Magnetic moments of Mn5CuSb2 (I4/mcm)

The starting structure is that of Ti5CuSb2 (I4/mcm), with Ti replaced by Mn.

VASP relaxed the atoms and the lattice in PBE, with PBE PAW potentials (Mn_pv, Cu, Sb), a 520 eV cutoff, Gaussian smearing of 0.1 eV and 6×6×6 k-points along the computed cell's own vectors. The spins are collinear and spin–orbit coupling is left out, so no moment has an orbital part. An atom's moment is the part within a sphere round it, so the atoms' moments needn't add up to the cell's. In a test, such moments on V to Ni lay typically 0.2 to 0.4 μB from measured ordered moments. In a test, a search of spin orders like the one below ended with antiparallel spins for three in four known antiferromagnets, and with parallel ones for seven in eight ferromagnets.

Computing times, on virtual CPUs of a shared server
Method | k-points | Work | Runs | Total CPU time
PBE (VASP) | 6×6×6 | 1 cell of 16 atoms, relaxed | 5 | 5.7 h
A total includes any relaxation, mostly from another method's geometry, and further runs for band edges, spin states, other properties or references, whose cells and meshes can differ.

The PBE formation energy is against the pure elements, each relaxed by the same method, and has no fitted corrections. In a test on known compounds, such values lay typically 0.05 eV per atom from measured enthalpies, and over 0.18 in one case of ten.

Property | Method and value
Net spin moment of the 16-atom cell | PBE gives 30.46 μB
Formation energy | PBE gives 0.188 eV/atom
Volume | PBE gives 15.47 Å³ per atom

In PBE the state given has parallel spins, and no gap or one of under 0.1 eV. Its spins started with sizes of 4 μB on Mn. The crystal was first relaxed from a start with parallel spins, and two other patterns of signs were then tried at that geometry. The first state is the one given. The nearest other had antiparallel spins that don't cancel, with a net moment of 23.98 μB for this cell, and lay 14 meV per atom of Mn above it. An order that wasn't tried may lie lower. The relaxation kept the symmetry of the atoms and their starting spins. Any distortions of under 0.02 Å were then averaged out.

As the formation energy is positive, the crystal is unstable against its elements in this method.

The crystal is tetragonal (I4/mcm). Its 16-atom cell in extended XYZ format, in Å:
16
Lattice="-4.968 4.968 2.5078 4.968 -4.968 2.5078 4.968 4.968 -2.5078" pbc="T T T"
Mn 0.736 2.146 2.508
Mn 4.232 2.822 0
Mn 4.968 0 1.254
Mn 0 4.968 1.254
Mn 2.146 -0.736 2.508
Mn 2.822 5.704 0
Mn 4.231 -2.822 2.508
Mn 2.146 0.736 0
Mn 0.736 7.79 0
Mn 2.822 4.232 2.508
Cu 0 0 3.762
Cu 0 0 1.254
Sb -1.618 3.35 2.508
Sb 1.618 3.35 0
Sb 6.586 1.618 0
Sb 3.35 1.618 2.508

Spin moments in μB, in the same order of atoms:
PBE: 3.19 3.19 2.50 2.50 3.19 3.19 3.19 3.19 3.19 3.19 0.13 0.13 −0.13 −0.13 −0.13 −0.13